Crystal record: EuNiSnGe2 (I4mm)

This crystal was built from SrNiSnGe2 (I4mm) by replacing Sr by Ca, then replacing Ca by Eu.

How was it computed?
VASP relaxed the cell in PBEsol, with PBE PAW potentials (Ni, Ge_d, Sn_d, Eu), a 520 eV cutoff, Gaussian smearing of 0.1 eV. That geometry also served for PBEsol+SOC (VASP). A copy was also relaxed with the machine-learned potential SevenNet-l3i5.

Computing times, on virtual CPUs of a shared Intel Xeon server
Method | k-points | One run
PBEsol (VASP) | 8×8×8 | 3.5 min on 4 CPUs
PBEsol+SOC (VASP) | 8×8×8 | 10 min on 8 CPUs
r2SCAN (VASP) | 8×8×8 | 61 min on 4 CPUs
rMS-RPBEl (VASP) | 8×8×8 | 16 min on 4 CPUs
SevenNet-l3i5 | n/a | under 1 s on 1 CPU
One run is the wall time to compute the 5-atom cell from scratch, at fixed geometry with those k-points, plus any analysis of its bands, orbitals and charges, which differs between methods.

PBEsol: Without U the 4f levels lie too near the Fermi level. PBEsol+SOC: Without U the 4f levels lie too near the Fermi level; the spins' axis needn't be the easy one; such a functional's orbital moments tend to be too small, by 30 to 50% in metallic Fe and Co and several times over in CoO; the orbital moments and any gap depend on which of an open shell's states the run finds, which needn't be the lowest. The density of states is a broadened average over interpolated bands, and can be 20% or more from the value at the Fermi level itself. The spins were started parallel, and another order may lie lower.

What does the calculation predict?
Property | Method and value
Formation energy (eV/atom) | PBEsol gives −0.543, SevenNet-l3i5 gives −0.498
Spin moment per atom (μB) | PBEsol gives 1.36, PBEsol+SOC gives 1.35
Volume per atom (Å³) | PBEsol gives 19.69, SevenNet-l3i5 gives 20.71
Bulk modulus (GPa) | SevenNet-l3i5 gives 75
Density of states at E_F (states/eV per atom) | PBEsol gives 0.69, PBEsol+SOC gives 0.78

It has no band gap in PBEsol, and the states at the Fermi level are mainly Eu f.

What is known of its stability?
At 0 K, SevenNet-l3i5 finds no imaginary vibration in a supercell of 40 atoms.

Where are the atoms?
Tetragonal, I4mm (No. 107), with a = 4.436 Å, c = 10.007 Å
Ni 2a (0, 0, 0.6592)
Ge 4b (0, 1/2, 0.2397)
Eu 2a (0, 0, 0.9938)
Sn 2a (0, 0, 0.4135)